NbVFe (Imma)

This crystal was modelled from NbMnFe (Imma) by replacing Mn by V.

r2SCAN: meta-GGA DFT (our DFT code), gave the structure
HSE06: hybrid DFT (our DFT code), relaxed for itself
PBEsol: plane-wave DFT (our DFT code), relaxed for itself
MACE-MPA-0: machine-learned potential, relaxed for itself

Computing times, on virtual CPUs of a shared AMD EPYC server
Method | k-points | One run
r2SCAN (our DFT code) | 10×10×10 | 66 s on 1 CPU
r2SCAN (VASP) | 10×10×10 | not given
PBEsol (our DFT code) | 10×10×10 | 39 s on 1 CPU
revTPSS (VASP) | 10×10×10 | not given
rMS-RPBEl (VASP) | 10×10×10 | not given
HSE06 (our DFT code) | 8×8×8 | 44 s on 6 CPUs
MACE-MPA-0 | n/a | under 1 s on 1 CPU
One run is the wall time to compute the 6-atom cell from scratch, at fixed geometry with those k-points, plus any analysis of its bands, orbitals and charges, which differs between methods.

The properties listed below are for a state with no moment on Fe. HSE06 tends to make a metal's bands too wide and its moments too large, so a GGA is often nearer to measurement. The density of states is a broadened average over interpolated bands, and can be 20% or more from the value at the Fermi level itself. A review of the runs doubts the formation energy from r2SCAN (our DFT code), as a missing or small moment may come from starting with too little spin, or none.

The crystal is orthorhombic (Imma). Its primitive cell in POSCAR format:
NbVFe
1.0
-2.4484 2.5307 3.3263
2.4484 -2.5307 3.3263
2.4484 2.5307 -3.3263
V Fe Nb
2 2 2
Direct
0 0.5 0
0 0 0.5
0.5 0 0.5
0 0 0
0.3783 0.6283 0.75
0.6217 0.3717 0.25

Property | Method and value
Formation energy (eV/atom) | r2SCAN gives 0.005, PBEsol gives −0.187, MACE-MPA-0 gives −0.164
Volume per atom (Å³) | r2SCAN gives 13.74, HSE06 gives 13.55, PBEsol gives 13.48, MACE-MPA-0 gives 14.25
Bulk modulus (GPa) | HSE06 gives 238, PBEsol gives 233, MACE-MPA-0 gives 176
Density of states at E_F (states/eV per atom) | r2SCAN gives 1.12, HSE06 gives 0.48, PBEsol gives 1.30
Shear modulus (GPa) | HSE06 gives 78, PBEsol gives 72, MACE-MPA-0 gives 71
Debye temperature from elasticity (K) | HSE06 gives 435, PBEsol gives 417, MACE-MPA-0 gives 416
Highest phonon at Γ (cm⁻¹) | r2SCAN gives 388, HSE06 gives 418, PBEsol gives 384, MACE-MPA-0 gives 253

It has no band gap in r2SCAN, and the states at the Fermi level are mainly Fe d, Nb d and V d. It has none in HSE06 either.

At 0 K, r2SCAN finds no imaginary vibration at the zone centre.